Hg5SnSe5Te (Pmm2)

This crystal was derived from Cd5ZnSe5Te (Pmm2; itself made from CdSe by substitution) by replacing Cd by Hg, then replacing Zn by Sn.

r2SCAN: meta-GGA DFT (VASP), gave the structure
PBEsol: plane-wave DFT (VASP), relaxed for itself
PET-OMAD-S: machine-learned potential, relaxed for itself
GAM: plane-wave DFT (VASP), relaxed for itself

Computing times, on virtual CPUs of a shared AMD EPYC server
Method | k-points | One run
r2SCAN (VASP) | 6×6×2 | not given
r2SCAN (GPAW) | 6×6×2 | 4.8 min on 8 CPUs
PBEsol (VASP) | 6×6×2 | not given
GAM (VASP) | 6×6×2 | not given
SCAN (VASP) | 6×6×2 | not given
HSE06 (VASP) | 3×3×1 | not given
PET-OMAD-S | n/a | under 1 s on 1 CPU
One run is the wall time to compute the 12-atom cell from scratch, at fixed geometry with those k-points, plus any analysis of its bands, orbitals and charges, which differs between methods.

A machine-learned potential finds that this structure, once disturbed, distorts and gains at least 26 meV per atom. GAM is a nonseparable gradient functional of the Minnesota family, made for molecules, including those with transition metals.

The crystal is orthorhombic (Pmm2). Its primitive cell in POSCAR format:
Hg5SnSe5Te
1.0
4.4275 0 0
0 4.4856 0
0 0 19.3076
Sn Se Hg Te
1 5 5 1
Direct
0 0 0.3214
0.5 0 0.0703
0 0.5 0.2272
0 0.5 0.6018
0.5 0 0.7581
0 0.5 0.9142
0 0 0.991
0.5 0.5 0.1468
0.5 0.5 0.5224
0 0 0.6791
0.5 0.5 0.835
0.5 0 0.4326

Sn has 2 Se at 2.89 and 2 Te at 3.08 Å.

Method | Formation energy (eV/atom) | Volume per atom (Å³)
r2SCAN | −0.184 | 31.95
PBEsol | −0.147 | 31.19
PET-OMAD-S | −0.160 | 30.98
GAM | −0.063 | 35.26

It has no band gap in r2SCAN.

At 0 K, PET-OMAD-S finds a vibration that is very soft or unstable.